Relaxed structures: Ag

The amount of Au in Ag was varied, by putting it in place of one Ag atom (site 2 of 2) in cells of 36, 16 and 4 atoms. In each cell the atoms and the lattice relaxed.

Au substituting for Ag (site 2 of 2) in Ag (P63/mmc), 2.78% Au, relaxed in PBEsol (VASP):
{"group": "P-6m2", "cell": {"a": 8.604, "c": 9.361}, "sites": [["Ag", "1c", "1/3", "2/3", 0], ["Ag", "1e", "2/3", "1/3", 0], ["Ag", "3k", 0.111, 0.5555, 0.5], ["Ag", "3k", 0.1111, 0.2221, 0.5], ["Ag", "3k", 0.4439, 0.222, 0.5], ["Ag", "6l", 0.0002, 0.3337, 0], ["Ag", "6n", 0.2224, 0.1112, 0.2502], ["Ag", "6n", 0.2225, 0.4449, 0.2504], ["Ag", "6n", 0.5556, 0.1112, 0.2501], ["Au", "1a", 0, 0, 0]]}

Au substituting for Ag (site 2 of 2) in Ag (P63/mmc), 6.25% Au, relaxed in PBEsol (VASP):
{"group": "P-6m2", "cell": {"a": 5.735, "c": 9.367}, "sites": [["Ag", "1f", "2/3", "1/3", 0.5], ["Ag", "2h", "1/3", "2/3", 0.2512], ["Ag", "3j", 0.0006, 0.5003, 0], ["Ag", "3k", 0.1665, 0.333, 0.5], ["Ag", "6n", 0.3337, 0.1669, 0.2502], ["Au", "1a", 0, 0, 0]]}

Au substituting for Ag (site 2 of 2) in Ag (P63/mmc), 25% Au, relaxed in PBEsol (VASP) (doubtful):
4
Lattice="2.8717 0 0 -1.4358 2.4869 0 0 0 9.3697" pbc="T T T"
Au 0 1.658 2.342
Ag 0 0 4.702
Ag 1.436 0.829 7.027
Ag 0 0 9.353
